Relaxed structures: HfTiO4

In HfTiO4, a fraction x of the Ti atoms was replaced by Si. Every composition used one cell of 12 atoms with 2 of these sites, and the atoms and the lattice relaxed.

Hf2TiSiO8 (Pm), unstable to distortion according to a learned potential, relaxed in PBEsol (VASP):
{"group": "Pm", "cell": {"a": 5.384, "b": 3.575, "c": 6.866, "beta": 101.04}, "sites": [["Hf", "1a", 0.2554, 0, 0.1662], ["Hf", "1b", 0.7514, 0.5, 0.8297], ["O", "1a", 0.047, 0, 0.8706], ["O", "1a", 0.1596, 0, 0.4197], ["O", "1a", 0.583, 0, 0.8752], ["O", "1a", 0.6518, 0, 0.3039], ["O", "1b", 0.3755, 0.5, 0.6849], ["O", "1b", 0.4264, 0.5, 0.1565], ["O", "1b", 0.8336, 0.5, 0.5584], ["O", "1b", 0.9292, 0.5, 0.1439], ["Si", "1b", 0.7302, 0.5, 0.3105], ["Ti", "1a", 0.2566, 0, 0.6806]]}

HfSiO4 (P21/m), relaxed in PBEsol (VASP):
{"group": "P2_1/m", "cell": {"a": 5.333, "b": 3.566, "c": 6.798, "beta": 101.81}, "sites": [["Hf", "2e", 0.2336, 0.25, 0.1886], ["O", "2e", 0.0729, 0.25, 0.8593], ["O", "2e", 0.2004, 0.25, 0.4637], ["O", "2e", 0.3549, 0.75, 0.7233], ["O", "2e", 0.3993, 0.75, 0.1543], ["Si", "2e", 0.2916, 0.25, 0.7089]]}
